Relaxed structures: Rh2Pt9Au

In Rh2Pt9Au, one Rh atom in 4 was replaced by Co, Zn or Ag. All runs used one cell of 24 atoms, in which the atoms and the lattice relaxed.

Rh2Pt9Au (P4/mmm), relaxed in vdW-DF2 (VASP):
{"group": "P4/mmm", "cell": {"a": 4.091, "c": 12.375}, "sites": [["Au", "1a", 0, 0, 0], ["Pt", "1c", 0.5, 0.5, 0], ["Pt", "2e", 0, 0.5, 0.5], ["Pt", "2h", 0.5, 0.5, 0.3358], ["Pt", "4i", 0, 0.5, 0.1739], ["Rh", "2g", 0, 0, 0.339]]}

Co substituting for Rh in Rh2Pt9Au (P4/mmm), 1 in 4, spin-polarized, relaxed in PBEsol (VASP):
{"group": "I4mm", "cell": {"a": 5.509, "c": 23.444}, "sites": [["Au", "2a", 0, 0, 0.4997], ["Au", "2a", 0, 0, 0.9996], ["Co", "2a", 0, 0, 0.8324], ["Pt", "4b", 0, 0.5, 0.1686], ["Pt", "4b", 0, 0.5, 0.3322], ["Pt", "4b", 0, 0.5, 0.4991], ["Pt", "8c", 0.2482, 0.2482, 0.7512], ["Pt", "8c", 0.2486, 0.2486, 0.9125], ["Pt", "8c", 0.25, 0.25, 0.0864], ["Rh", "2a", 0, 0, 0.1682], ["Rh", "2a", 0, 0, 0.3312], ["Rh", "2a", 0, 0, 0.669]]}

Co substituting for Rh in Rh2Pt9Au (P4/mmm), 1 in 4, spin-polarized, relaxed in vdW-DF2 (VASP) (doubtful):
{"group": "I4mm", "cell": {"a": 5.78, "c": 24.67}, "sites": [["Au", "2a", 0, 0, 0.5], ["Au", "2a", 0, 0, 0.9997], ["Co", "2a", 0, 0, 0.8326], ["Pt", "4b", 0, 0.5, 0.1691], ["Pt", "4b", 0, 0.5, 0.3319], ["Pt", "4b", 0, 0.5, 0.4986], ["Pt", "8c", 0.2482, 0.2482, 0.7513], ["Pt", "8c", 0.2486, 0.2486, 0.9118], ["Pt", "8c", 0.2498, 0.2498, 0.587], ["Rh", "2a", 0, 0, 0.1678], ["Rh", "2a", 0, 0, 0.331], ["Rh", "2a", 0, 0, 0.6694]]}

Zn substituting for Rh in Rh2Pt9Au (P4/mmm), 1 in 4, relaxed in r2SCAN (VASP):
{"group": "I4mm", "cell": {"a": 5.554, "c": 23.695}, "sites": [["Au", "2a", 0, 0, 0.5012], ["Au", "2a", 0, 0, 0.9993], ["Pt", "4b", 0, 0.5, 0.1685], ["Pt", "4b", 0, 0.5, 0.3321], ["Pt", "4b", 0, 0.5, 0.4989], ["Pt", "8c", 0.2494, 0.2494, 0.7506], ["Pt", "8c", 0.2495, 0.2495, 0.4131], ["Pt", "8c", 0.2496, 0.2496, 0.0864], ["Rh", "2a", 0, 0, 0.1667], ["Rh", "2a", 0, 0, 0.331], ["Rh", "2a", 0, 0, 0.6692], ["Zn", "2a", 0, 0, 0.8334]]}

Zn substituting for Rh in Rh2Pt9Au (P4/mmm), 1 in 4, relaxed in PBEsol (VASP):
{"group": "I4mm", "cell": {"a": 5.518, "c": 23.493}, "sites": [["Au", "2a", 0, 0, 0.501], ["Au", "2a", 0, 0, 0.9993], ["Pt", "4b", 0, 0.5, 0.1683], ["Pt", "4b", 0, 0.5, 0.3322], ["Pt", "4b", 0, 0.5, 0.4991], ["Pt", "8c", 0.2494, 0.2494, 0.4133], ["Pt", "8c", 0.2495, 0.2495, 0.7504], ["Pt", "8c", 0.2496, 0.2496, 0.0863], ["Rh", "2a", 0, 0, 0.1669], ["Rh", "2a", 0, 0, 0.3312], ["Rh", "2a", 0, 0, 0.669], ["Zn", "2a", 0, 0, 0.8333]]}

Zn substituting for Rh in Rh2Pt9Au (P4/mmm), 1 in 4, relaxed in vdW-DF2 (VASP):
{"group": "I4mm", "cell": {"a": 5.786, "c": 24.732}, "sites": [["Au", "2a", 0, 0, 0.5014], ["Au", "2a", 0, 0, 0.9993], ["Pt", "4b", 0, 0.5, 0.1688], ["Pt", "4b", 0, 0.5, 0.3318], ["Pt", "4b", 0, 0.5, 0.4987], ["Pt", "8c", 0.2493, 0.2493, 0.7505], ["Pt", "8c", 0.2493, 0.2493, 0.4126], ["Pt", "8c", 0.2496, 0.2496, 0.0869], ["Rh", "2a", 0, 0, 0.1668], ["Rh", "2a", 0, 0, 0.3308], ["Rh", "2a", 0, 0, 0.6694], ["Zn", "2a", 0, 0, 0.8335]]}

Ag substituting for Rh in Rh2Pt9Au (P4/mmm), 1 in 4, relaxed in r2SCAN (VASP):
{"group": "I4mm", "cell": {"a": 5.579, "c": 23.701}, "sites": [["Ag", "2a", 0, 0, 0.8321], ["Au", "2a", 0, 0, 0.5023], ["Au", "2a", 0, 0, 0.9993], ["Pt", "4b", 0, 0.5, 0.1676], ["Pt", "4b", 0, 0.5, 0.3324], ["Pt", "4b", 0, 0.5, 0.4998], ["Pt", "8c", 0.2464, 0.2464, 0.4147], ["Pt", "8c", 0.2475, 0.2475, 0.249], ["Pt", "8c", 0.2495, 0.2495, 0.0864], ["Rh", "2a", 0, 0, 0.1661], ["Rh", "2a", 0, 0, 0.331], ["Rh", "2a", 0, 0, 0.6692]]}

Ag substituting for Rh in Rh2Pt9Au (P4/mmm), 1 in 4, relaxed in PBEsol (VASP):
{"group": "I4mm", "cell": {"a": 5.539, "c": 23.497}, "sites": [["Ag", "2a", 0, 0, 0.8321], ["Au", "2a", 0, 0, 0.502], ["Au", "2a", 0, 0, 0.9994], ["Pt", "4b", 0, 0.5, 0.1676], ["Pt", "4b", 0, 0.5, 0.3324], ["Pt", "4b", 0, 0.5, 0.4999], ["Pt", "8c", 0.2467, 0.2467, 0.4147], ["Pt", "8c", 0.2477, 0.2477, 0.2491], ["Pt", "8c", 0.2496, 0.2496, 0.0863], ["Rh", "2a", 0, 0, 0.1663], ["Rh", "2a", 0, 0, 0.3313], ["Rh", "2a", 0, 0, 0.6689]]}

Ag substituting for Rh in Rh2Pt9Au (P4/mmm), 1 in 4, relaxed in vdW-DF2 (VASP):
{"group": "I4mm", "cell": {"a": 5.81, "c": 24.761}, "sites": [["Ag", "2a", 0, 0, 0.832], ["Au", "2a", 0, 0, 0.5027], ["Au", "2a", 0, 0, 0.9991], ["Pt", "4b", 0, 0.5, 0.1679], ["Pt", "4b", 0, 0.5, 0.3321], ["Pt", "4b", 0, 0.5, 0.4997], ["Pt", "8c", 0.2457, 0.2457, 0.4143], ["Pt", "8c", 0.2471, 0.2471, 0.2489], ["Pt", "8c", 0.2495, 0.2495, 0.0869], ["Rh", "2a", 0, 0, 0.1659], ["Rh", "2a", 0, 0, 0.3309], ["Rh", "2a", 0, 0, 0.6695]]}
